Crystal record: Lu3GeSe2 (Immm)

Lu3GeSe2 was built from Sc3GeSe2 (Immm) by replacing Sc by Lu.

PBEsol: plane-wave DFT (our DFT code), gave the structure
HSE06: hybrid DFT (our DFT code), relaxed for itself
PET-OMAD-S: machine-learned potential, relaxed for itself
r2SCAN: meta-GGA DFT (our DFT code), relaxed for itself

Computing times, on virtual CPUs of a shared AMD EPYC server
Method | k-points | One run
PBEsol (our DFT code) | 9×9×9 | 60 s on 1 CPU
r2SCAN (our DFT code) | 9×9×9 | 56 s on 1 CPU
r2SCAN-L (VASP) | 9×9×9 | not given
HSE06 (our DFT code) | 7×7×7 | 51 s on 8 CPUs
PET-OMAD-S | n/a | under 1 s on 1 CPU
One run is the wall time to compute the 6-atom cell from scratch, at fixed geometry with those k-points, plus any analysis of its bands, orbitals and charges, which differs between methods.

HSE06 tends to make a metal's bands too wide and its moments too large, so a GGA is often nearer to measurement. The density of states is a broadened average over interpolated bands, and can be 20% or more from the value at the Fermi level itself.

The crystal is orthorhombic, Immm (No. 71), with a = 3.979 Å, b = 5.586 Å, c = 11.903 Å. Its sites are Lu 2a (0, 0, 0), 4i (0, 0, 0.3413); Ge 2d (0, 1/2, 0); Se 4j (1/2, 0, 0.1692).

Property | Method and value
Formation energy (eV/atom) | PBEsol gives −1.484, HSE06 gives −1.627, PET-OMAD-S gives −1.384, r2SCAN gives −1.662
Volume per atom (Å³) | PBEsol gives 22.05, HSE06 gives 23.08, PET-OMAD-S gives 22.50, r2SCAN gives 22.82
Bulk modulus (GPa) | PBEsol gives 82, HSE06 gives 79, PET-OMAD-S gives 69, r2SCAN gives 81
Density of states at E_F (states/eV per atom) | PBEsol gives 0.26, HSE06 gives 0.21, r2SCAN gives 0.25
Shear modulus (GPa) | PBEsol gives 54, HSE06 gives 54, PET-OMAD-S gives 22, r2SCAN gives 56
Debye temperature from elasticity (K) | PBEsol gives 280, HSE06 gives 282, PET-OMAD-S gives 184, r2SCAN gives 286
Highest phonon at Γ (cm⁻¹) | PBEsol gives 211, HSE06 gives 212, PET-OMAD-S gives 183, r2SCAN gives 213

It has no band gap in PBEsol, and the states at the Fermi level are mainly Lu d. It has none in HSE06 either.

At 0 K, PBEsol finds no imaginary vibration at the zone centre, though local-orbital optB88-vdW in the program CP2K finds it unstable, with imaginary vibration at the zone centre (down to 38i cm⁻¹).